Relaxed structures: Mn6SnGe

A uniaxial stress strained Mn6SnGe along [100]. Positive strain is tensile. Indices refer to the conventional cell of the ordered crystal (P4/mmm). On the cubic axes of the simpler crystal in which Ge and Sn aren't told apart, [100] is of the type <110>. The atoms and the rest of the lattice relaxed, so that the only stress is the imposed one.

Mn6SnGe (P4/mmm), +0.5% uniaxial strain along [100], spin-polarized, not the ground state, relaxed in PBE (VASP):
{"group": "Pmmm", "cell": {"a": 3.567, "b": 5.445, "c": 5.468}, "sites": [["Ge", "1g", 0, 0.5, 0.5], ["Mn", "1c", 0, 0, 0.5], ["Mn", "1e", 0, 0.5, 0], ["Mn", "4v", 0.5, 0.2614, 0.2618], ["Sn", "1a", 0, 0, 0]]}

Mn6SnGe (P4/mmm), +1% uniaxial strain along [100], spin-polarized, not the ground state, relaxed in PBE (VASP):
{"group": "Pmmm", "cell": {"a": 3.554, "b": 5.447, "c": 5.495}, "sites": [["Ge", "1g", 0, 0.5, 0.5], ["Mn", "1c", 0, 0, 0.5], ["Mn", "1e", 0, 0.5, 0], ["Mn", "4v", 0.5, 0.2614, 0.2621], ["Sn", "1a", 0, 0, 0]]}

Mn6SnGe (P4/mmm), +1.5% uniaxial strain along [100], spin-polarized, not the ground state, relaxed in PBE (VASP):
{"group": "Pmmm", "cell": {"a": 3.54, "b": 5.449, "c": 5.522}, "sites": [["Ge", "1g", 0, 0.5, 0.5], ["Mn", "1c", 0, 0, 0.5], ["Mn", "1e", 0, 0.5, 0], ["Mn", "4v", 0.5, 0.2614, 0.2624], ["Sn", "1a", 0, 0, 0]]}

Mn6SnGe (P4/mmm), +1.5% uniaxial strain along [100], other dimensions held, spin-polarized, not the ground state, relaxed in PBE (VASP):
{"group": "Pmmm", "cell": {"a": 3.582, "b": 5.44, "c": 5.522}, "sites": [["Ge", "1g", 0, 0.5, 0.5], ["Mn", "1c", 0, 0, 0.5], ["Mn", "1e", 0, 0.5, 0], ["Mn", "4v", 0.5, 0.2612, 0.2625], ["Sn", "1a", 0, 0, 0]]}
